Relaxed structures: MoSSe

Biaxial strain was applied to a sheet of MoSSe in its plane. Positive strain is tensile. Only the atoms relaxed in the strained cells.

A sheet of MoSSe, relaxed in r2SCAN (VASP):
12
Lattice="6.497 0 0 -3.2472 5.6273 0 0 0 16.4021" pbc="T T F"
Se -1.622 4.689 6.506
S 3.248 1.876 6.642
S 0.002 1.878 6.677
S 1.624 4.687 6.677
Mo 3.262 0.025 8.186
Mo 6.483 0.008 8.188
Mo 1.639 2.805 8.191
Mo 4.859 2.789 8.186
S 3.248 1.876 9.718
Se 0.002 1.877 9.886
Se -1.622 4.689 9.852
Se 1.624 4.688 9.886

A sheet of MoSSe, relaxed in PBEsol (VASP):
12
Lattice="6.4029 -0.0001 0 -3.2003 5.5457 0 0 0 16.4021" pbc="T T F"
Se -1.598 4.621 6.497
S 3.2 1.849 6.637
S 0.002 1.851 6.669
S 1.6 4.619 6.669
Mo 3.214 0.023 8.186
Mo 6.39 0.007 8.186
Mo 1.615 2.765 8.189
Mo 4.789 2.75 8.186
S 3.201 1.849 9.724
Se 0.002 1.85 9.894
Se -1.599 4.621 9.863
Se 1.601 4.619 9.894

A sheet of MoSSe, relaxed in LDA (SIESTA):
12
Lattice="6.3896 0.0002 0 -3.1934 5.5343 0 0 0 16.4021" pbc="T T F"
Se -1.596 4.612 6.473
S 3.194 1.846 6.631
S 0.002 1.846 6.667
S 1.598 4.61 6.667
Mo 3.209 0.026 8.183
Mo 6.375 0.008 8.183
Mo 4.778 2.742 8.183
Mo 1.613 2.759 8.186
S 3.195 1.845 9.721
Se 0.001 1.846 9.911
Se -1.596 4.612 9.876
Se 1.598 4.611 9.911

A sheet of MoSSe, +1.5% biaxial strain in its plane, relaxed in r2SCAN (VASP):
12
Lattice="6.5947 0 0 -3.296 5.712 0 0 0 16.4021" pbc="T T F"
Se -1.646 4.759 6.525
S 0.002 1.906 6.693
S 3.297 1.905 6.654
S 1.649 4.758 6.693
Mo 3.314 0.029 8.186
Mo 6.578 0.01 8.188
Mo 1.666 2.846 8.191
Mo 4.93 2.827 8.186
S 3.296 1.905 9.704
Se -1.647 4.759 9.833
Se 0.002 1.906 9.87
Se 1.649 4.758 9.87

A sheet of MoSSe, +1.5% biaxial strain in its plane, relaxed in PBEsol (VASP):
12
Lattice="6.499 -0.0002 0 -3.2483 5.6289 0 0 0 16.4021" pbc="T T F"
Se -1.622 4.69 6.516
S 0.002 1.879 6.686
S 3.249 1.877 6.651
S 1.624 4.688 6.686
Mo 3.264 0.027 8.186
Mo 6.484 0.009 8.186
Mo 1.641 2.805 8.189
Mo 4.859 2.788 8.186
S 3.248 1.877 9.71
Se -1.623 4.69 9.843
Se 0.002 1.878 9.877
Se 1.625 4.688 9.877

A sheet of MoSSe, +1.5% biaxial strain in its plane, relaxed in LDA (SIESTA):
12
Lattice="6.4859 -0.0001 0 -3.2418 5.6176 0 0 0 16.4021" pbc="T T F"
Se -1.62 4.681 6.493
S 3.242 1.873 6.644
S 0.002 1.874 6.684
S 1.622 4.679 6.684
Mo 3.259 0.03 8.183
Mo 6.469 0.01 8.183
Mo 1.64 2.799 8.187
Mo 4.847 2.78 8.183
S 3.243 1.873 9.708
Se 0.001 1.874 9.895
Se -1.62 4.681 9.856
Se 1.622 4.68 9.895

A sheet of MoSSe, +3% biaxial strain in its plane, relaxed in r2SCAN (VASP):
12
Lattice="6.6922 0 0 -3.3447 5.7964 0 0 0 16.4021" pbc="T T F"
Se -1.67 4.829 6.542
S 0.001 1.934 6.708
S 3.346 1.933 6.666
S 1.673 4.829 6.708
Mo 3.365 0.033 8.187
Mo 6.673 0.011 8.188
Mo 1.693 2.887 8.192
Mo 5.001 2.866 8.187
S 3.345 1.933 9.692
Se -1.671 4.83 9.815
Se 0.002 1.934 9.856
Se 1.673 4.828 9.856

A sheet of MoSSe, +3% biaxial strain in its plane, relaxed in PBEsol (VASP):
12
Lattice="6.595 -0.0002 0 -3.2963 5.7121 0 0 0 16.4021" pbc="T T F"
Se -1.646 4.759 6.535
S 0.002 1.907 6.702
S 3.297 1.905 6.664
S 1.648 4.758 6.702
Mo 3.315 0.03 8.187
Mo 6.578 0.01 8.187
Mo 1.667 2.846 8.189
Mo 4.929 2.826 8.187
S 3.296 1.905 9.696
Se -1.647 4.76 9.824
Se 0.002 1.906 9.861
Se 1.649 4.757 9.861

A sheet of MoSSe, +3% biaxial strain in its plane, relaxed in LDA (SIESTA):
12
Lattice="6.5818 -0.0001 0 -3.2897 5.7007 0 0 0 16.4021" pbc="T T F"
Se -1.644 4.75 6.512
S 0.002 1.902 6.7
S 3.29 1.901 6.657
S 1.646 4.749 6.7
Mo 3.31 0.034 8.183
Mo 6.563 0.011 8.183
Mo 1.666 2.839 8.187
Mo 4.917 2.817 8.183
S 3.29 1.901 9.694
Se -1.644 4.75 9.838
Se 0.001 1.901 9.879
Se 1.646 4.749 9.879

A sheet of MoSSe, +6% biaxial strain in its plane, relaxed in r2SCAN (VASP):
12
Lattice="6.8871 0 0 -3.4422 5.9652 0 0 0 16.4021" pbc="T T F"
Se -1.719 4.97 6.574
S 0 1.99 6.734
S 3.444 1.988 6.689
S 1.721 4.97 6.734
Mo 3.467 0.041 8.187
Mo 6.863 0.014 8.188
Mo 5.142 2.942 8.187
Mo 1.746 2.969 8.192
S 3.442 1.989 9.67
Se 0.002 1.989 9.828
Se -1.721 4.971 9.782
Se 1.723 4.969 9.828

A sheet of MoSSe, +6% biaxial strain in its plane, relaxed in PBEsol (VASP):
12
Lattice="6.7871 -0.0002 0 -3.3924 5.8785 0 0 0 16.4021" pbc="T T F"
Se -1.694 4.897 6.569
S 0.001 1.962 6.732
S 3.393 1.96 6.688
S 1.696 4.897 6.732
Mo 3.415 0.038 8.187
Mo 6.765 0.013 8.186
Mo 1.719 2.926 8.19
Mo 5.069 2.901 8.187
S 3.392 1.961 9.671
Se 0.003 1.961 9.832
Se -1.695 4.898 9.789
Se 1.697 4.896 9.832

A sheet of MoSSe, +6% biaxial strain in its plane, relaxed in LDA (SIESTA):
12
Lattice="6.7735 -0.0001 0 -3.3855 5.8667 0 0 0 16.4021" pbc="T T F"
Se -1.691 4.888 6.545
S 0.001 1.957 6.73
S 3.387 1.956 6.681
S 1.694 4.888 6.73
Mo 3.411 0.043 8.183
Mo 6.749 0.014 8.182
Mo 1.719 2.919 8.188
Mo 5.056 2.891 8.183
S 3.386 1.956 9.669
Se 0.001 1.956 9.85
Se -1.692 4.889 9.802
Se 1.694 4.888 9.85
